Crystal record: Ca2Cu4Te3Se (Cm)

This crystal was modelled from CaCu2S2 (P-3m1) by replacing 25% of the S by Se in an ordered pattern, then replacing S by Te.

Structure relaxed by r2SCAN in our DFT code. Relaxed separately: the hybrid HSE06 (our DFT code) and PBEsol (our DFT code).

Computing times, on virtual CPUs of a shared AMD EPYC server
Method | k-points | One run
r2SCAN (our DFT code) | 7×5×7 | 2.1 min on 2 CPUs
PBEsol (our DFT code) | 7×5×7 | 2.7 min on 1 CPU
mBJ (VASP) | 7×5×7 | not given
MVS (VASP) | 7×5×7 | not given
HSE06 (our DFT code) | 5×3×5 | 80 s on 4 CPUs
HISS (our DFT code) | 5×3×5 | 69 s on 4 CPUs
One run is the wall time to compute the 10-atom cell from scratch, at fixed geometry with those k-points, plus any analysis of its bands, orbitals and charges, which differs between methods. Semilocal runs correct the energies, forces and stresses of HSE06 (our DFT code) and HISS (our DFT code) for a coarse k-mesh, and a single run's time leaves them out.

Spin-orbit coupling is left out of the properties listed below, though the crystal holds Te. The HSE06 k-mesh is coarse, which can put its gap about 0.1 eV off.

The crystal is monoclinic (Cm). Its primitive cell in extended XYZ format, in Å:
10
Lattice="-4.2872 0 0 0 7.4229 -0.0341 2.1436 -3.679 -7.1238" pbc="T T T"
Se -2.144 6.174 -1.775
Te 0 2.46 -1.987
Te 0 -2.364 -5.249
Te -2.144 1.22 -5.295
Ca 0 7.399 -0.078
Ca -2.144 3.746 -0.127
Cu -2.144 -1.205 -4.198
Cu 0 2.549 -4.705
Cu 0 5.078 -2.644
Cu -2.144 1.054 -2.624

Property | r2SCAN | HSE06 | PBEsol
Band gap (eV) | 1.03 | 1.60 | 0.58
Formation energy (eV/atom) | −0.783 | −0.869 | −0.653
Volume per atom (Å³) | 22.72 | 23.16 | 21.90
Harmonic-mean electron mass (m_e) | 0.210 | 0.194 | 0.151
Harmonic-mean hole mass (m_e) | 0.29 | 0.29 | 0.21
Highest TO phonon at Γ (cm⁻¹) | 202 | n/a | 205

In r2SCAN the gap is direct; the valence edge is mainly Te p and Cu d. MVS in the program VASP disagrees on the harmonic-mean electron mass, giving 0.326 m_e. The hybrid HISS in our DFT code disagrees on the band gap, giving 2.02 eV.

At 0 K, r2SCAN finds no imaginary vibration at the zone centre, though PBEsol finds it unstable against strain.